Relaxed structures: AlF3

In AlF3, every Al atom was replaced by Ti or Ga. Each began in the structure of AlF3, and the atoms and the lattice relaxed within its symmetry.

AlF3 (R-3c), relaxed in LDA (SIESTA):
{"group": "R-3c", "cell": {"a": 4.637, "c": 12.492}, "sites": [["Al", "6b", 0, 0, 0], ["F", "18e", 0, 0.3731, 0.25]]}

GaF3 (R-3c), held on the lattice of AlF3, relaxed in LDA (SIESTA):
{"group": "R-3c", "cell": {"a": 4.637, "c": 12.491}, "sites": [["F", "18e", 0, 0.3293, 0.25], ["Ga", "6b", 0, 0, 0]]}
